Relaxed structures: Cs2NiAs2

In Cs2NiAs2, one As atom in 12 was replaced by P, Se or Bi. All runs used one cell of 30 atoms, in which the atoms and the lattice relaxed.

Cs2NiAs2 (C2/c), relaxed in HSE06:
{"group": "C2/c", "cell": {"a": 7.244, "b": 14.683, "c": 6.165, "beta": 90.05}, "sites": [["As", "8f", 0.1657, 0.0898, 0.2502], ["Cs", "4e", 0, 0.2076, 0.75], ["Cs", "4e", 0, 0.4073, 0.25], ["Ni", "4a", 0, 0, 0]]}

Cs2NiAs2 (C2/c), relaxed in PBEsol:
{"group": "C2/c", "cell": {"a": 7.06, "b": 14.425, "c": 6.045, "beta": 90.06}, "sites": [["As", "8f", 0.1712, 0.0906, 0.2503], ["Cs", "4e", 0, 0.2074, 0.75], ["Cs", "4e", 0, 0.4055, 0.25], ["Ni", "4a", 0, 0, 0]]}

Cs2NiAs2 (C2/c), relaxed in r2SCAN:
{"group": "C2/c", "cell": {"a": 7.213, "b": 14.603, "c": 6.145, "beta": 90.03}, "sites": [["As", "8f", 0.1671, 0.0894, 0.2502], ["Cs", "4e", 0, 0.2081, 0.75], ["Cs", "4e", 0, 0.405, 0.25], ["Ni", "4a", 0, 0, 0]]}

Cs2NiAs2 (C2/c), relaxed in r2SCAN+rVV10:
{"group": "C2/c", "cell": {"a": 7.119, "b": 14.373, "c": 6.096, "beta": 90.03}, "sites": [["As", "8f", 0.1693, 0.091, 0.2502], ["Cs", "4e", 0, 0.2088, 0.75], ["Cs", "4e", 0, 0.4021, 0.25], ["Ni", "4a", 0, 0, 0]]}

P substituting for As in Cs2NiAs2 (C2/c), 1 in 12, relaxed in HSE06:
30
Lattice="-7.225 -0.0113 6.1468 3.5964 -7.3458 6.1417 3.6202 7.3574 6.142" pbc="T T T"
Ni 0.043 -0.007 3.047
Cs 0.003 -3.047 4.581
As -1.197 1.296 4.597
As 1.205 1.322 4.603
Ni 0.009 -0.012 6.14
Ni -7.186 -0.009 6.164
Cs -0.008 -5.98 7.68
Cs 3.602 -4.279 7.683
P -6.108 -1.25 7.674
As -1.198 -1.334 7.674
As 1.202 -1.329 7.684
Cs -3.655 1.306 7.684
Cs 3.593 1.346 7.675
Cs -0.022 3.042 7.672
As 2.451 6.007 7.672
Ni -0.005 -0.006 9.215
Cs -3.623 -1.375 10.729
As -1.214 1.313 10.75
As -2.424 -6.016 10.759
Cs 0.002 -3.058 10.762
Cs 3.611 -1.351 10.759
As 1.188 1.328 10.751
As 6.019 1.329 10.756
Cs -3.591 4.3 10.769
Cs -0.006 5.996 10.766
Ni -0.005 0.005 12.292
As -1.197 -1.321 13.832
As 1.204 -1.308 13.828
Cs -0.045 3.077 13.824
Ni 0.002 0.01 15.364

P substituting for As in Cs2NiAs2 (C2/c), 1 in 12, relaxed in PBEsol:
30
Lattice="-7.0473 -0.0104 6.0293 3.507 -7.2084 6.0224 3.5296 7.22 6.0234" pbc="T T T"
Ni 0.082 -0.006 2.994
Cs 0.002 -2.991 4.488
As -1.207 1.279 4.5
As 1.211 1.326 4.526
Ni -6.972 -0.01 6.044
Ni 0.009 -0.009 6.02
Cs -0.021 -5.835 7.528
Cs 3.511 -4.203 7.531
P -5.927 -1.252 7.53
As -1.203 -1.325 7.522
As 1.211 -1.315 7.533
Cs -3.56 1.309 7.533
Cs 3.505 1.351 7.533
Cs -0.019 2.99 7.528
As 2.343 5.906 7.528
Ni -0.007 -0.007 9.036
As -2.331 -5.884 10.539
Cs -3.542 -1.375 10.515
As -1.227 1.296 10.54
As 1.191 1.315 10.546
Cs -0.002 -2.998 10.553
Cs 3.516 -1.36 10.551
As 5.828 1.307 10.558
Cs -3.504 4.222 10.569
Cs -0.012 5.855 10.566
Ni -0.011 0.004 12.056
As -1.212 -1.313 13.565
As 1.205 -1.298 13.563
Cs -0.053 3.02 13.556
Ni -0.006 0.008 15.067

P substituting for As in Cs2NiAs2 (C2/c), 1 in 12, relaxed in r2SCAN:
30
Lattice="-7.2003 -0.0096 6.1264 3.5862 -7.2961 6.1219 3.6072 7.3067 6.1227" pbc="T T T"
Ni 0.064 -0.007 3.038
Cs 0.004 -3.036 4.563
As -1.202 1.284 4.58
As 1.209 1.313 4.593
Ni -7.141 -0.009 6.144
Ni 0.008 -0.011 6.119
As -1.201 -1.324 7.648
Cs -0.017 3.034 7.649
As 2.423 5.978 7.649
Cs -0.012 -5.9 7.653
Cs 3.592 -4.244 7.658
As 1.207 -1.316 7.657
P -6.086 -1.237 7.65
Cs -3.634 1.336 7.657
Cs 3.582 1.374 7.654
Ni -0.005 -0.007 9.184
As -2.408 -5.976 10.719
Cs 0.003 -3.044 10.727
Cs -3.613 -1.402 10.692
Cs 3.599 -1.381 10.725
As -1.219 1.297 10.714
As 1.191 1.313 10.717
As 5.989 1.314 10.727
Cs -3.577 4.264 10.738
Cs -0.006 5.92 10.733
Ni -0.006 0.004 12.253
As -1.204 -1.31 13.788
As 1.206 -1.295 13.785
Cs -0.048 3.063 13.778
Ni 0 0.009 15.315

P substituting for As in Cs2NiAs2 (C2/c), 1 in 12, relaxed in r2SCAN+rVV10:
30
Lattice="-7.109 -0.0094 6.0814 3.5412 -7.1781 6.0774 3.5619 7.1885 6.0783" pbc="T T T"
Ni 0.067 -0.009 3.018
Cs 0.005 -2.999 4.535
As -1.202 1.284 4.544
As 1.209 1.317 4.56
Ni -7.047 -0.013 6.099
Ni 0.008 -0.009 6.075
Cs -0.015 -5.767 7.596
Cs 3.546 -4.167 7.599
As -1.198 -1.323 7.593
As 1.21 -1.312 7.601
P -5.992 -1.246 7.596
Cs -3.583 1.357 7.599
Cs 3.539 1.398 7.601
Cs -0.014 2.999 7.594
As 2.379 5.859 7.596
Ni -0.003 -0.004 9.118
As -2.362 -5.862 10.638
Cs 0.002 -3.006 10.647
Cs -3.566 -1.415 10.614
Cs 3.552 -1.401 10.645
As -1.218 1.3 10.636
As 1.192 1.318 10.641
As 5.899 1.309 10.651
Cs -3.536 4.183 10.656
Cs -0.005 5.78 10.657
Ni -0.007 0.006 12.163
As -1.206 -1.31 13.684
As 1.204 -1.298 13.683
Cs -0.05 3.03 13.68
Ni -0.002 0.007 15.201

Se substituting for As in Cs2NiAs2 (C2/c), 1 in 12, spin-polarized, relaxed in HSE06:
30
Lattice="-7.3267 -0.0103 6.1019 3.6537 -7.3197 6.1025 3.6743 7.33 6.1025" pbc="T T T"
Ni 0.006 -0.054 0.095
Ni 0.024 -0.067 2.955
Cs -0.013 -3.031 4.476
As -1.154 1.238 4.505
As 1.232 1.291 4.561
Ni 0.027 -0.043 6.077
Cs -0.124 -5.803 7.618
Cs 3.672 -4.246 7.641
As -1.178 -1.377 7.601
As 1.223 -1.355 7.624
Se -5.814 -1.256 7.616
Cs 3.635 1.268 7.622
Cs -3.596 1.408 7.632
Cs 0.013 3.066 7.625
As 2.216 6.181 7.632
Ni -0.006 -0.025 9.137
Cs -3.648 -1.374 10.609
As -2.478 -6.003 10.703
Cs 0.01 -3.046 10.695
Cs 3.648 -1.34 10.747
As -1.215 1.299 10.666
As 1.188 1.309 10.672
Cs -0.01 5.999 10.676
As 6.138 1.271 10.768
Cs -3.664 4.29 10.765
Ni -0.012 -0.005 12.215
As 1.191 -1.322 13.749
Cs -0.076 3.063 13.722
As -1.212 -1.329 13.756
Ni -0.003 -0.009 15.29

Se substituting for As in Cs2NiAs2 (C2/c), 1 in 12, spin-polarized, relaxed in PBEsol:
30
Lattice="-7.1454 -0.0052 5.9702 3.5675 -7.1974 5.97 3.5781 7.203 5.9703" pbc="T T T"
Ni -0.007 -0.063 0.111
Ni 0.009 -0.074 2.879
Cs -0.009 -2.984 4.358
As -1.163 1.222 4.403
As 1.235 1.292 4.451
Ni 0.024 -0.042 5.938
Cs -0.133 -5.655 7.447
As -1.187 -1.366 7.429
As 1.231 -1.355 7.449
Cs 3.581 -4.172 7.475
Se -5.62 -1.255 7.455
Cs 3.546 1.273 7.455
Cs -3.515 1.417 7.474
Cs 0.009 3.019 7.453
As 2.089 6.094 7.469
Ni -0.007 -0.023 8.927
Cs -3.559 -1.375 10.392
As -1.218 1.277 10.437
As 1.2 1.301 10.433
As -2.374 -5.874 10.489
Cs 0.013 -2.993 10.465
Cs 3.555 -1.35 10.499
As 5.952 1.242 10.536
Cs -3.573 4.217 10.549
Cs -0.022 5.867 10.45
Ni 0.007 -0.004 11.956
Cs -0.077 3.013 13.432
As -1.211 -1.312 13.463
As 1.213 -1.321 13.458
Ni 0.013 -0.01 14.967

Se substituting for As in Cs2NiAs2 (C2/c), 1 in 12, spin-polarized, relaxed in r2SCAN:
30
Lattice="-7.3185 -0.0024 6.0691 3.657 -7.2735 6.0691 3.6631 7.2776 6.0706" pbc="T T T"
Ni -0.018 -0.062 0.128
Ni -0.001 -0.072 2.91
Cs -0.003 -3.015 4.421
As -1.152 1.216 4.474
As 1.239 1.283 4.518
Ni 0.033 -0.044 6.035
Cs -0.138 -5.706 7.573
Cs 3.672 -4.206 7.6
As -1.176 -1.36 7.552
As 1.233 -1.352 7.575
Se -5.752 -1.249 7.578
Cs 3.635 1.286 7.576
Cs -3.592 1.447 7.598
Cs 0.008 3.054 7.575
As 2.143 6.183 7.593
Ni -0.001 -0.024 9.08
Cs 0.012 -3.036 10.64
Cs -3.638 -1.396 10.558
As -1.212 1.282 10.608
As 1.199 1.299 10.612
Cs -0.022 5.922 10.627
As -2.463 -5.958 10.665
Cs 3.636 -1.37 10.676
As 6.129 1.236 10.719
Cs -3.661 4.262 10.736
Ni -0.001 -0.005 12.153
As -1.212 -1.311 13.688
As 1.2 -1.318 13.682
Cs -0.076 3.052 13.657
Ni 0.006 -0.011 15.219

Se substituting for As in Cs2NiAs2 (C2/c), 1 in 12, spin-polarized, relaxed in r2SCAN+rVV10:
30
Lattice="-7.2138 -0.0024 6.0274 3.6026 -7.1617 6.025 3.6083 7.1654 6.026" pbc="T T T"
Ni -0.019 -0.069 0.124
Ni -0.008 -0.074 2.893
Cs 0.011 -2.985 4.404
As -1.167 1.22 4.439
As 1.225 1.289 4.481
Ni 0.022 -0.036 5.99
Cs -0.12 -5.603 7.523
Cs 3.613 -4.131 7.539
As -1.178 -1.354 7.504
Se -5.668 -1.258 7.531
As 1.231 -1.332 7.522
Cs 3.59 1.334 7.527
Cs -3.554 1.457 7.539
Cs 0 3.013 7.511
As 2.1 6.048 7.538
Ni -0.004 -0.012 9.021
Cs -3.582 -1.398 10.503
As -1.213 1.299 10.536
As 1.198 1.313 10.538
As -2.41 -5.857 10.592
Cs 0.012 -3.007 10.559
Cs 3.576 -1.391 10.575
As 6.021 1.234 10.638
Cs -3.617 4.181 10.648
Cs -0.019 5.763 10.558
Ni -0.001 0.002 12.063
As -1.216 -1.308 13.581
As 1.196 -1.318 13.579
Cs -0.062 3.013 13.574
Ni 0.003 -0.014 15.106

Bi substituting for As in Cs2NiAs2 (C2/c), 1 in 12, relaxed in HSE06:
30
Lattice="-7.3225 0.041 6.2289 3.6991 -7.3704 6.2233 3.6143 7.3297 6.2235" pbc="T T T"
Ni -0.144 0.027 3.165
As 1.176 1.279 4.668
As -1.222 1.399 4.716
Cs -0.012 -3.066 4.762
Ni -0.039 0.026 6.238
Cs 0.014 -6.007 7.774
Cs 3.693 -4.371 7.767
Bi -5.969 -1.387 7.804
As -1.228 -1.278 7.801
As 1.179 -1.297 7.772
Cs 3.711 1.364 7.797
Cs -3.514 1.521 7.777
Cs 0.079 3.063 7.803
As 2.3 6.098 7.784
Ni 0.002 0.009 9.341
As 6.091 1.296 10.832
Cs -3.738 4.298 10.835
Cs 0 5.998 10.828
As -2.447 -6.081 10.891
Cs -0.015 -3.039 10.864
Cs 3.642 -1.398 10.88
As -1.174 1.332 10.899
As 1.226 1.279 10.898
Cs -3.622 -1.316 10.987
Ni -0.001 -0.022 12.438
Ni 7.181 -0.038 12.401
As 1.173 -1.353 13.999
As -1.229 -1.32 13.978
Cs 0.1 2.977 13.996
Ni -0.033 -0.029 15.546

Bi substituting for As in Cs2NiAs2 (C2/c), 1 in 12, relaxed in PBEsol:
30
Lattice="-7.171 0.0239 6.113 3.6036 -7.1891 6.1042 3.5536 7.1667 6.1054" pbc="T T T"
Ni -0.276 0.02 3.092
As 1.181 1.209 4.516
As -1.233 1.408 4.649
Cs -0.002 -2.985 4.65
Ni -0.034 0.021 6.108
Cs 0.007 -5.838 7.634
Cs 3.606 -4.255 7.618
As 1.186 -1.284 7.623
Cs 3.635 1.353 7.633
Cs -3.395 1.597 7.645
Cs 0.097 2.966 7.649
As 2.236 5.864 7.631
Bi -5.777 -1.243 7.655
As -1.24 -1.247 7.653
Ni 0.01 0.012 9.17
As 5.916 1.318 10.585
Cs 0.024 5.802 10.62
As -2.392 -5.965 10.742
Cs -0.026 -2.974 10.652
Cs 3.554 -1.4 10.669
As -1.172 1.319 10.705
As 1.243 1.269 10.7
Cs -3.652 4.191 10.662
Cs -3.521 -1.339 10.789
Ni 0.017 -0.025 12.212
Ni 6.894 -0.022 12.166
As -1.221 -1.311 13.72
As 1.197 -1.349 13.742
Cs 0.104 2.922 13.741
Ni -0.013 -0.033 15.258

Bi substituting for As in Cs2NiAs2 (C2/c), 1 in 12, relaxed in r2SCAN:
30
Lattice="-7.3044 0.033 6.2127 3.6819 -7.3039 6.2067 3.6132 7.272 6.2075" pbc="T T T"
Ni -0.199 0.026 3.152
As 1.182 1.247 4.638
Cs -0.013 -3.043 4.739
As -1.227 1.389 4.714
Ni -0.037 0.022 6.219
Cs 3.679 -4.319 7.749
Cs 0.014 -5.913 7.76
Bi -5.921 -1.337 7.781
As -1.231 -1.261 7.78
As 1.186 -1.285 7.753
Cs 3.701 1.381 7.765
Cs -3.498 1.57 7.762
Cs 0.082 3.034 7.78
As 2.301 6.033 7.761
Ni 0.005 0.009 9.318
Cs -0.017 -3.023 10.835
As 6.066 1.3 10.79
Cs -3.726 4.251 10.82
Cs 0.008 5.9 10.792
As -2.442 -6.044 10.881
Cs 3.631 -1.42 10.851
As -1.176 1.316 10.874
As 1.233 1.267 10.87
Cs -3.604 -1.358 10.965
Ni 0.007 -0.023 12.408
Ni 7.107 -0.026 12.37
As -1.222 -1.309 13.945
As 1.189 -1.338 13.965
Cs 0.107 2.962 13.961
Ni -0.025 -0.027 15.508

Bi substituting for As in Cs2NiAs2 (C2/c), 1 in 12, relaxed in r2SCAN+rVV10:
30
Lattice="-7.2014 0.0277 6.1608 3.6253 -7.1875 6.155 3.5671 7.1608 6.1558" pbc="T T T"
Ni -0.199 0.025 3.121
As 1.185 1.245 4.593
Cs -0.019 -3.007 4.69
As -1.225 1.39 4.674
Ni -0.034 0.019 6.164
Cs 0.023 -5.778 7.699
Cs 3.619 -4.227 7.69
Bi -5.814 -1.327 7.715
As -1.241 -1.258 7.711
As 1.177 -1.298 7.688
Cs 3.641 1.391 7.691
Cs -3.47 1.596 7.698
Cs 0.072 2.992 7.712
As 2.263 5.91 7.692
Ni -0.001 0.007 9.238
Cs -0.02 -2.987 10.745
As 5.968 1.314 10.7
Cs -3.667 4.169 10.738
Cs 0.01 5.764 10.696
As -2.389 -5.921 10.8
Cs 3.583 -1.433 10.762
As -1.179 1.317 10.784
As 1.231 1.264 10.775
Cs -3.555 -1.392 10.877
Ni 0.007 -0.024 12.306
Ni 7.009 -0.015 12.269
As -1.214 -1.309 13.839
Cs 0.115 2.918 13.843
As 1.196 -1.336 13.851
Ni -0.012 -0.024 15.386
